Relaxed structures: NiBiO4

In NiBiO4, a fraction x of the Bi atoms was replaced by Sb. Every composition used one cell of 12 atoms with 2 of these sites, and the atoms and the lattice relaxed.

Ni2BiSbO8 (Imm2), spin-polarized, relaxed in PBEsol:
{"group": "Imm2", "cell": {"a": 6.527, "b": 6.649, "c": 6.101}, "sites": [["Bi", "2b", 0, 0.5, 0.4985], ["Ni", "2a", 0, 0, 0.7545], ["Ni", "2b", 0, 0.5, 0.0071], ["O", "4c", 0.1936, 0.5, 0.7737], ["O", "4c", 0.199, 0.5, 0.23], ["O", "4d", 0, 0.1814, 0.5121], ["O", "4d", 0, 0.1881, 0.9945], ["Sb", "2a", 0, 0, 0.2503]]}
